MgCdAs4 (F222)

MgCdAs4 was built from CdAs2 (I4122) by making a 1 + 1 superlattice of Cd and Mg (001) planes.

How was it computed?
We optimised the atoms and lattice with plane-wave r2SCAN in VASP, keeping the symmetry. We then ran the hybrid HSE06 (VASP) on the result.

Computing times, on virtual CPUs of a shared Intel Xeon server
Method | k-points | One run
r2SCAN (VASP) | 6×6×6 | not given
GLLB-SC (GPAW) | 6×6×6 | 77 s on 2 CPUs
TASK (GPAW) | 6×6×6 | 2.8 min on 2 CPUs
HSE06 (VASP) | 3×3×3 | not given
HSEsol (VASP) | 3×3×3 | not given
One run is the wall time to compute the 6-atom cell from scratch, at fixed geometry with those k-points, plus any analysis of its bands, orbitals and charges, which differs between methods.

For the thermal conductivity, force constants were fitted to randomly displaced supercells, with k-meshes of their own, for the phonons' Boltzmann equation with three-phonon, four-phonon and isotope scattering. The crystal is perfect, ordered and at its 0 K volume, and conduction and scattering by electrons are left out. With r2SCAN or PBEsol, half of about 90 measured crystals came within a fifth and nine in ten within a factor of 2, not counting the softest and most anharmonic, for which no value is given. Where no program gave Born charges under r2SCAN, PBEsol's were used, which in eleven tests changed a value by up to 4%. A random alloy can conduct several times less than an ordered one, and tens of times less if its masses differ widely. A learned potential lacks long-range dipole forces, and is typically 10 to 25% from DFT.

Where are the atoms?
Orthorhombic, F222 (No. 22), with a = 4.657 Å, b = 11.225 Å, c = 11.383 Å
As 16k (0.126, 0.1535, 0.5942)
Mg 4a (0, 0, 0)
Cd 4c (1/4, 1/4, 1/4)

What does the calculation predict?
Property | Method and value
Band gap (eV) | r2SCAN gives 1.22, HSE06 gives 1.55
Formation energy (eV/atom) | r2SCAN gives −0.289
Volume per atom (Å³) | r2SCAN gives 24.80
Mean lattice thermal conductivity at 300 K (W/(m K)) | r2SCAN gives 4.88

In r2SCAN the gap is direct; the valence edge is mainly As p; the conduction edge is mainly As s and As p. The machine-learned potential PET-OMat-S disagrees on the mean lattice thermal conductivity at 300 K, giving 2.39 W/(m K). PBEsol in the program VASP disagrees on the band gap, giving 0.83 eV.

What is known of its stability?
At 0 K, r2SCAN finds no imaginary vibration at the zone centre.